Relaxed structures: PbO

In PbO, one Pb atom in 16 was replaced by Al, Ga or Sn. All runs used one cell of 32 atoms, in which the atoms and the lattice relaxed.

PbO (P4/nmm), relaxed in rev-vdW-DF2 (VASP):
{"group": "P4/nmm", "origin": 2, "cell": {"a": 4.033, "c": 5.04}, "sites": [["O", "2a", 0.25, 0.75, 0], ["Pb", "2c", 0.25, 0.25, 0.2361]]}

Al substituting for Pb in PbO (P4/nmm), 1 in 16, relaxed in rev-vdW-DF2 (VASP):
{"group": "I4mm", "cell": {"a": 11.332, "c": 9.964}, "sites": [["Al", "2a", 0, 0, 0.8592], ["O", "8c", 0.1142, 0.1142, 0.8806], ["O", "8c", 0.1254, 0.1254, 0.358], ["O", "16e", 0.1257, 0.3732, 0.8737], ["Pb", "2a", 0, 0, 0.238], ["Pb", "4b", 0, 0.5, 0.2524], ["Pb", "8c", 0.2439, 0.2439, 0.7507], ["Pb", "8d", 0, 0.2423, 0.4877], ["Pb", "8d", 0, 0.2579, 0.0001]]}

Ga substituting for Pb in PbO (P4/nmm), 1 in 16, spin-polarized, relaxed in rev-vdW-DF2 (VASP):
{"group": "I4mm", "cell": {"a": 11.343, "c": 10.004}, "sites": [["Ga", "2a", 0, 0, 0.8062], ["O", "8c", 0.1185, 0.1185, 0.8743], ["O", "8c", 0.1251, 0.1251, 0.367], ["O", "16e", 0.1256, 0.3732, 0.8753], ["Pb", "2a", 0, 0, 0.2477], ["Pb", "4b", 0, 0.5, 0.2567], ["Pb", "8c", 0.2466, 0.2466, 0.7538], ["Pb", "8d", 0, 0.2444, 0.4924], ["Pb", "8d", 0, 0.2512, 0.995]]}

Sn substituting for Pb in PbO (P4/nmm), 1 in 16, relaxed in rev-vdW-DF2 (VASP) (doubtful):
{"group": "I4mm", "cell": {"a": 11.369, "c": 10.061}, "sites": [["O", "8c", 0.1211, 0.1211, 0.8735], ["O", "8c", 0.1251, 0.1251, 0.3722], ["O", "16e", 0.1252, 0.3736, 0.8756], ["Pb", "2a", 0, 0, 0.2537], ["Pb", "4b", 0, 0.5, 0.2577], ["Pb", "8c", 0.2487, 0.2487, 0.7559], ["Pb", "8d", 0, 0.2469, 0.4938], ["Pb", "8d", 0, 0.2504, 0.994], ["Sn", "2a", 0, 0, 0.7683]]}
